Relaxed structures: WSeS

In WSeS, every W atom was replaced by Nb, Mo or Ta. Each began in the structure of WSeS, and the atoms and the lattice relaxed within its symmetry.

NbSeS (P-6m2), relaxed in PBE+D3(BJ) (GPAW):
{"group": "P-6m2", "cell": {"a": 3.361, "c": 24.437}, "sites": [["Nb", "1a", 0, 0, 0], ["Nb", "1b", 0, 0, 0.5], ["Nb", "2h", "1/3", "2/3", 0.2612], ["S", "2g", 0, 0, 0.3227], ["S", "2h", "1/3", "2/3", 0.437], ["Se", "2g", 0, 0, 0.1903], ["Se", "2h", "1/3", "2/3", 0.0697]]}

MoSeS (P-6m2), relaxed in PBE+D3(BJ) (GPAW):
{"group": "P-6m2", "cell": {"a": 3.21, "c": 24.793}, "sites": [["Mo", "1a", 0, 0, 0], ["Mo", "1b", 0, 0, 0.5], ["Mo", "2h", "1/3", "2/3", 0.2591], ["S", "2g", 0, 0, 0.3209], ["S", "2h", "1/3", "2/3", 0.4376], ["Se", "2g", 0, 0, 0.1902], ["Se", "2h", "1/3", "2/3", 0.0685]]}

TaSeS (P-6m2), relaxed in PBE+D3(BJ) (GPAW):
{"group": "P-6m2", "cell": {"a": 3.362, "c": 24.691}, "sites": [["S", "2g", 0, 0, 0.322], ["S", "2h", "1/3", "2/3", 0.4373], ["Se", "2g", 0, 0, 0.1905], ["Se", "2h", "1/3", "2/3", 0.0691], ["Ta", "1a", 0, 0, 0], ["Ta", "1b", 0, 0, 0.5], ["Ta", "2h", "1/3", "2/3", 0.2607]]}
